Computed properties of WTiTaN3 (P-3m1)

This crystal was modelled from CrTiNbN3 (P3m1; itself made from NbN by substitution) by rearranging the Ti and Nb atoms into a pattern of space group P-3m1, then replacing Nb by Ta, then replacing Cr by W.

The geometry is from PBEsol (VASP, 520 eV cutoff) under symmetry constraints. Values from the machine-learned potential PET-OMat-S follow a separate relaxation.

Computing times, on virtual CPUs of a shared server
Method | k-points | One run
PBEsol (VASP) | 12×12×2 | 2.2 min on 2 CPUs
r2SCAN (VASP) | 12×12×2 | 5.5 min on 2 CPUs
PET-OMat-S | n/a | under 1 s on 1 CPU
One run is the wall time to compute the 12-atom cell from scratch, at fixed geometry with those k-points, plus any analysis of its bands, orbitals and charges, which differs between methods.

A machine-learned potential finds that this structure, once disturbed, distorts and gains at least 96 meV per atom. The density of states is a broadened average over interpolated bands, and can be 20% or more from the value at the Fermi level itself.

Property | Method and value
Formation energy (eV/atom) | PBEsol gives −1.009, PET-OMat-S gives −0.858
Volume per atom (Å³) | PBEsol gives 9.96, PET-OMat-S gives 10.22
Bulk modulus (GPa) | PET-OMat-S gives 303
Density of states within 0.4 eV of E_F (states/eV per atom) | PBEsol gives 0.46

It has no band gap in PBEsol, and the states at the Fermi level are mainly W d, Ti d and Ta d.

At 0 K, PET-OMat-S finds it unstable, with imaginary vibration in a supercell of 48 atoms (down to 230i cm⁻¹).

The crystal is trigonal (P-3m1). Its primitive cell in extended XYZ format, in Å:
12
Lattice="0 1.5084 -2.6127 0 1.5084 2.6127 15.1653 0 0" pbc="T T T"
N 0.063 0 0
N 7.499 0 0
N 4.9 1.508 -0.871
N 12.629 1.508 -0.871
N 2.481 1.508 0.871
N 10.064 1.508 0.871
Ti 3.663 0 0
Ti 1.3 1.508 -0.871
Ta 11.323 0 0
Ta 8.805 1.508 -0.871
W 6.141 1.508 0.871
W 13.987 1.508 0.871